Crystal record: Er2Ta3Mn5B5 (Pmmn)

The starting structure is that of TaCoB (Pmmn), with the Ta on one of its sites replaced by Er, and Co replaced by Mn.

Method
VASP relaxed the atoms and the lattice in PBE, with PBE PAW potentials (B, Mn_pv, Er_3, Ta_pv), a 520 eV cutoff, Gaussian smearing of 0.1 eV and 9×2×4 k-points along the computed cell's own vectors. The spins are collinear and spin–orbit coupling is left out, so no moment has an orbital part. An atom's moment is the part within a sphere round it, so the atoms' moments needn't add up to the cell's. In a test, a search of spin orders like the one below ended with antiparallel spins for three in four known antiferromagnets, and with parallel ones for seven in eight ferromagnets.

Computing times, on virtual CPUs of a shared Intel Xeon server
Method | k-points | Work | Runs | Total CPU time
PBE (VASP) | 9×2×4 | 1 cell of 30 atoms, relaxed | 4 | 14 h
A total includes any relaxation, mostly from another method's geometry, and further runs for band edges, spin states, other properties or references, whose cells and meshes can differ.

The 4f electrons of Er are frozen in the core, as in Er³⁺, so no computed moment includes theirs. By Hund's rules the free ion has 9 μB, from spin and orbit together, and a crystal's field can lower that. The PBE formation energy is against the pure elements, each relaxed by the same method, and has no fitted corrections. In a test on known compounds, such values lay typically 0.05 eV per atom from measured enthalpies, and over 0.18 in one case of ten. It doesn't show whether the crystal is stable against other compounds.

Results
Net spin moment of the 30-atom cell, without the 4f electrons of Er: PBE gives 2.35 μB
Formation energy: PBE gives −0.388 eV/atom
Volume: PBE gives 12.07 Å³ per atom

In PBE the state given has parallel spins, and no gap or one of under 0.1 eV. Its spins started with sizes of 4 μB on Mn. The crystal was first relaxed from a start with parallel spins, and two other patterns of signs were then tried at that geometry. The first state is the one given. The nearest other had antiparallel spins that cancel, and lay within 1 meV per atom of Mn of it, above or below. So small a difference leaves the true order open. The relaxation kept the symmetry of the atoms and their starting spins. Any distortions of under 0.02 Å were then averaged out.

Structure
The crystal is orthorhombic (Pmmn). Its 30-atom cell in POSCAR format:
Er2Ta3Mn5B5
1.0
3.14 0 0
0 18.2863 0
0 0 6.3037
B Mn Er Ta
10 10 4 6
Direct
0 0.1937 0.7986
0 0.8063 0.7986
0.5 0.3063 0.2014
0.5 0.6937 0.2014
0 0.0914 0.2566
0 0.9086 0.2566
0.5 0.4086 0.7434
0.5 0.5914 0.7434
0 0.5 0.2322
0.5 0 0.7678
0 0.2293 0.1307
0 0.7707 0.1307
0.5 0.2707 0.8693
0.5 0.7293 0.8693
0 0.0709 0.6574
0 0.9291 0.6574
0.5 0.4291 0.3426
0.5 0.5709 0.3426
0 0 0.015
0.5 0.5 0.985
0 0.3247 0.5311
0 0.6753 0.5311
0.5 0.1753 0.4689
0.5 0.8247 0.4689
0 0.384 0.0219
0 0.616 0.0219
0.5 0.116 0.9781
0.5 0.884 0.9781
0 0.5 0.6348
0.5 0 0.3652

Spin moments in μB, without the 4f electrons of Er, in the same order of atoms:
PBE: −0.01 −0.01 −0.01 −0.01 0.00 0.00 0.00 0.00 −0.02 −0.02 0.20 0.20 0.20 0.20 0.44 0.44 0.44 0.44 0.10 0.10 0.00 0.00 0.00 0.00 −0.04 −0.04 −0.04 −0.04 −0.04 −0.04